Trigonal Li7Ag2N3 from first principles

This crystal was built from Li7Cu2N3 (R-3m) by replacing Cu by Ag.

Method
The geometry is from PBE (VASP, 520 eV cutoff) under symmetry constraints. Single-point runs followed with the hybrid HSE06 (VASP). Values from the machine-learned potential MACE-MPA-0+D3(BJ) and LDA (GPAW) follow a separate relaxation.

Computing times, on virtual CPUs of a shared server
Method | k-points | One run
PBE (VASP) | 5×5×5 | not given
LDA (GPAW) | 5×5×5 | 2 min on 2 CPUs
HSE06 (VASP) | 3×3×3 | not given
MACE-MPA-0+D3(BJ) | n/a | under 1 s on 1 CPU
One run is the wall time to compute the 12-atom cell from scratch, at fixed geometry with those k-points, plus any analysis of its bands, orbitals and charges, which differs between methods.

The HSE06 k-mesh misses a band edge, which was reached by a step of 0.49 eV along the PBE bands.

Properties
Property | Method and value
Band gap (eV) | PBE gives 0.58, HSE06 gives 1.52, LDA gives 0.29
Formation energy (eV/atom) | PBE gives −0.259, MACE-MPA-0+D3(BJ) gives −0.337, LDA gives −0.383
Volume per atom (Å³) | PBE gives 11.81, MACE-MPA-0+D3(BJ) gives 11.35, LDA gives 11.12
Bulk modulus (GPa) | PBE gives 63, MACE-MPA-0+D3(BJ) gives 71
Harmonic-mean electron mass (m_e) | PBE gives 0.236
Harmonic-mean hole mass (m_e) | PBE gives 1.45
Shear modulus (GPa) | PBE gives 38, MACE-MPA-0+D3(BJ) gives 40

In PBE the gap is indirect; the valence edge is mainly N p and Ag d; the conduction edge is mainly Ag p and Li p.

Stability
At 0 K, PBE finds it unstable, with imaginary vibration at the zone centre (down to 136i cm⁻¹).

Structure
data_Li7Ag2N3
_symmetry_space_group_name_H-M 'R-3m'
_symmetry_Int_Tables_number 166
_cell_length_a 6.338
_cell_length_b 6.338
_cell_length_c 12.223
_cell_angle_alpha 90
_cell_angle_beta 90
_cell_angle_gamma 120
loop_
_atom_site_label
_atom_site_fract_x
_atom_site_fract_y
_atom_site_fract_z
Li1 0 0.3338 0.5
Li2 0 0 0
N1 0 0 0.1573
N2 0 0 0.5
Ag1 0 0 0.3288